Relaxed structures: W2GeSiO8

One point defect at a time was put into W2GeSiO8: O vacancy (next to 2 Si); Ge-on-W antisite (site 1 of 2); W vacancy (site 2 of 2). The perfect cell has 36 atoms. Its lattice was held, and the atoms relaxed.

A neutral O vacancy (next to 2 Si) in W2GeSiO8 (Pmmm), 36-atom cell, relaxed in PBE (VASP):
{"group": "Pmm2", "cell": {"a": 6.744, "b": 8.349, "c": 6.641}, "sites": [["Ge", "1a", 0, 0, 0.5053], ["Ge", "2g", 0, 0.3329, 0.506], ["O", "1a", 0, 0, 0.2321], ["O", "1a", 0, 0, 0.7783], ["O", "1c", 0.5, 0, 0.3644], ["O", "2f", 0.1944, 0.5, 0.4986], ["O", "2f", 0.2801, 0.5, 0.0119], ["O", "2g", 0, 0.3274, 0.2124], ["O", "2g", 0, 0.3345, 0.7976], ["O", "2h", 0.5, 0.3328, 0.3223], ["O", "2h", 0.5, 0.3477, 0.6793], ["O", "4i", 0.1963, 0.1692, 0.5106], ["O", "4i", 0.2946, 0.1577, 0.9816], ["Si", "1d", 0.5, 0.5, 0.4924], ["Si", "2h", 0.5, 0.1633, 0.5201], ["W", "1b", 0, 0.5, 0.0061], ["W", "1c", 0.5, 0, 0.8823], ["W", "2g", 0, 0.1523, 0.005], ["W", "2h", 0.5, 0.342, 0.9935]]}

A neutral Ge-on-W antisite (site 1 of 2) in W2GeSiO8 (Pmmm), 36-atom cell, relaxed in PBE (VASP):
{"group": "Pmmm", "cell": {"a": 6.641, "b": 6.744, "c": 8.349}, "sites": [["Ge", "1b", 0.5, 0, 0], ["Ge", "1e", 0, 0.5, 0], ["Ge", "2s", 0.5, 0, 0.3325], ["O", "2i", 0.2298, 0, 0], ["O", "2k", 0.3246, 0.5, 0], ["O", "2n", 0, 0.2766, 0.5], ["O", "2p", 0.5, 0.1968, 0.5], ["O", "4u", 0, 0.3017, 0.1661], ["O", "4v", 0.5, 0.2006, 0.1687], ["O", "4w", 0.208, 0, 0.3297], ["O", "4x", 0.3223, 0.5, 0.3363], ["Si", "1h", 0.5, 0.5, 0.5], ["Si", "2t", 0.5, 0.5, 0.1645], ["W", "1c", 0, 0, 0.5], ["W", "2q", 0, 0, 0.149], ["W", "2r", 0, 0.5, 0.35]]}

A neutral W vacancy (site 2 of 2) in W2GeSiO8 (Pmmm), 36-atom cell, relaxed in PBE (VASP):
{"group": "Pmmm", "cell": {"a": 6.641, "b": 6.744, "c": 8.349}, "sites": [["Ge", "1d", 0.5, 0, 0.5], ["Ge", "2s", 0.5, 0, 0.1658], ["O", "2j", 0.1907, 0, 0.5], ["O", "2l", 0.3232, 0.5, 0.5], ["O", "2m", 0, 0.3183, 0], ["O", "2o", 0.5, 0.1991, 0], ["O", "4u", 0, 0.281, 0.3367], ["O", "4v", 0.5, 0.1971, 0.3352], ["O", "4w", 0.2131, 0, 0.171], ["O", "4x", 0.3248, 0.5, 0.1695], ["Si", "1f", 0.5, 0.5, 0], ["Si", "2t", 0.5, 0.5, 0.3338], ["W", "1g", 0, 0.5, 0.5], ["W", "2q", 0, 0, 0.3059], ["W", "2r", 0, 0.5, 0.1765]]}
